Tetragonal BaMnSb2 from first principles

BaMnSb2 was modelled from SrMnSb2 (P4/nmm) by replacing Sr by Ba.

We optimised the atoms and lattice with plane-wave r2SCAN in our DFT code, keeping the symmetry. For comparison we relaxed it with PBEsol (VASP), the machine-learned potential PET-OMat-S and LDA (our DFT code).

Computing times, on virtual CPUs of a shared AMD EPYC server
Method | k-points | One run
r2SCAN (our DFT code) | 8×8×3 | 4 min on 1 CPU
r2SCAN (VASP) | 8×8×3 | not given
PBEsol (VASP) | 8×8×3 | not given
LDA (our DFT code) | 8×8×3 | 70 s on 1 CPU
LAK (VASP) | 8×8×3 | not given
B3PW91 (VASP) | 5×5×2 | not given
HSE06 (our DFT code) | 8×8×3 | 2.5 min on 12 CPUs
HSE06 (VASP) | 5×5×2 | not given
PET-OMat-S | n/a | under 1 s on 1 CPU
PBEsol+DMFT (w2dynamics) | 8×8×4 | not given
One run is the wall time to compute the 8-atom cell from scratch, at fixed geometry with those k-points, plus any analysis of its bands, orbitals and charges, which differs between methods. DMFT's k-points and times are for primitive cells, which can have fewer atoms, and one run covers its bands and all the iterations of its loop.

A machine-learned potential finds that this structure, once disturbed, distorts and gains at least 10 meV per atom. The formation energy's elemental references include antiferromagnetic fcc Mn. Bulk BaMnSb2 was computed with one antiparallel order, which can lower its symmetry. At its relaxed geometry under PBEsol, the parallel order ends about 365 meV per magnetic atom higher, and no other order was tried.

The crystal is tetragonal (P4/nmm). Its primitive cell in extended XYZ format, in Å:
8
Lattice="-4.4764 0 0 0 -4.4764 0 0 0 12.3955" pbc="T T T"
Mn 0 0 0
Mn -2.238 -2.238 0
Ba -2.238 0 3.39
Ba 0 -2.238 9.006
Sb 0 0 6.198
Sb -2.238 -2.238 6.198
Sb -2.238 0 10.768
Sb 0 -2.238 1.627

Ba has 8 Sb at 3.59 to 3.62 Å.

Property | Method and value
Formation energy (eV/atom) | r2SCAN gives −0.820, PBEsol gives −0.522, PET-OMat-S gives −0.460, LDA gives −0.456
Volume per atom (Å³) | r2SCAN gives 31.05, PBEsol gives 28.80, PET-OMat-S gives 30.58, LDA gives 27.61

It has no band gap in r2SCAN. Dynamical mean-field theory (PBEsol+DMFT in w2dynamics; U = 6 eV and J = 0.76 eV on Mn d; a static U of 2 eV on Sb p) describes the paramagnet at 600 K. Such results depend on U and J, and some true Mott insulators stay metals. The paramagnet is a metal whose carriers scatter off the localised d electrons of Mn, so no mass enhancement is given. It has unscreened d moments of up to 4.7 μB.

At 0 K, PET-OMat-S finds it unstable, with imaginary vibration at the zone centre (down to 100i cm⁻¹).